Crystal record: Ca4Fe (Pm-3m)

Ca4Fe was modelled from Ca4Ni (Pm-3m) by replacing Ni by Co, then replacing Co by Pt, then replacing Pt by Fe.

The geometry is from r2SCAN (our DFT code, 500 eV cutoff) under symmetry constraints. Values from the hybrid HSE06 (our DFT code) and PBEsol (our DFT code) follow a separate relaxation.

Computing times, on virtual CPUs of a shared Intel Xeon server
Method | k-points | One run
r2SCAN (our DFT code) | 7×7×7 | 51 s on 1 CPU
r2SCAN (VASP) | 7×7×7 | not given
PBEsol (our DFT code) | 7×7×7 | 41 s on 1 CPU
r2SCAN+SOC (VASP) | 7×7×7 | not given
HSE06 (our DFT code) | 6×6×6 | 2.6 min on 8 CPUs
HISS (our DFT code) | 6×6×6 | 3.5 min on 8 CPUs
One run is the wall time to compute the 5-atom cell from scratch, at fixed geometry with those k-points, plus any analysis of its bands, orbitals and charges, which differs between methods.

r2SCAN tends to overstate a metal's moments. HSE06 tends to make a metal's bands too wide and its moments too large, so a GGA is often nearer to measurement. The density of states is a broadened average over interpolated bands, and can be 20% or more from the value at the Fermi level itself. Bulk Ca4Fe was computed with parallel spins. At its relaxed geometry under PBEsol, the lower of two antiparallel starts ends about 35 meV per magnetic atom higher, and no other order was tried. That test may not hold for r2SCAN, which finds much larger moments. A review of the runs doubts the spin moment per atom and density of states from HISS (our DFT code), as the run may have ended in a false, metastable or unconverged electronic or spin state.

The crystal is cubic (Pm-3m). Its primitive cell in extended XYZ format, in Å:
5
Lattice="5.692 0 0 0 5.692 0 0 0 5.692" pbc="T T T"
Ca 0 0 0
Ca 0 2.846 2.846
Ca 2.846 0 2.846
Ca 2.846 2.846 0
Fe 2.846 2.846 2.846

At 0 K, r2SCAN finds no imaginary vibration at the zone centre, though the hybrid HISS in our DFT code finds it unstable against strain. In r2SCAN it is unstable against its elements.

Formation energy (eV/atom): r2SCAN gives 0.284, HSE06 gives 0.307, PBEsol gives 0.333
Spin moment per atom (μB): r2SCAN gives 0.49, HSE06 gives 0.50, PBEsol gives 0.37
Volume per atom (Å³): r2SCAN gives 36.88, HSE06 gives 37.95, PBEsol gives 33.94
Bulk modulus (GPa): HSE06 gives 20, PBEsol gives 22
Density of states at E_F (states/eV per atom): r2SCAN gives 0.65, HSE06 gives 0.59, PBEsol gives 1.11
Shear modulus (GPa): PBEsol gives 14

It has no band gap in r2SCAN. It has none in HSE06 or HISS either. PBEsol+DMFT in the program w2dynamics has no result, as its Monte Carlo chains stayed in different states.